Relaxed structures: K3SbCl6

In K3SbCl6, every Sb atom was replaced by P, Sc, In or Bi. Each began in the structure of K3SbCl6, and the atoms and the lattice relaxed within its symmetry.

K3SbCl6 (Fm-3m), unstable to distortion according to a learned potential, relaxed in LDA (SIESTA):
{"group": "Fm-3m", "cell": {"a": 10.741}, "sites": [["Cl", "24e", 0, 0, 0.242], ["K", "4b", 0, 0, 0.5], ["K", "8c", 0.25, 0.25, 0.25], ["Sb", "4a", 0, 0, 0]]}

K3PCl6 (Fm-3m), unstable to distortion according to a learned potential, relaxed in LDA (SIESTA):
{"group": "Fm-3m", "cell": {"a": 10.257}, "sites": [["Cl", "24e", 0, 0, 0.2305], ["K", "4b", 0, 0, 0.5], ["K", "8c", 0.25, 0.25, 0.25], ["P", "4a", 0, 0, 0]]}

K3ScCl6 (Fm-3m), unstable to distortion according to a learned potential, relaxed in LDA (SIESTA):
{"group": "Fm-3m", "cell": {"a": 10.372}, "sites": [["Cl", "24e", 0, 0, 0.2327], ["K", "4b", 0, 0, 0.5], ["K", "8c", 0.25, 0.25, 0.25], ["Sc", "4a", 0, 0, 0]]}

K3InCl6 (Fm-3m), unstable to distortion according to a learned potential, relaxed in LDA (SIESTA):
{"group": "Fm-3m", "cell": {"a": 10.49}, "sites": [["Cl", "24e", 0, 0, 0.236], ["In", "4a", 0, 0, 0], ["K", "4b", 0, 0, 0.5], ["K", "8c", 0.25, 0.25, 0.25]]}

K3BiCl6 (Fm-3m), unstable to distortion according to a learned potential, relaxed in LDA (SIESTA):
{"group": "Fm-3m", "cell": {"a": 10.848}, "sites": [["Bi", "4a", 0, 0, 0], ["Cl", "24e", 0, 0, 0.2446], ["K", "4b", 0, 0, 0.5], ["K", "8c", 0.25, 0.25, 0.25]]}
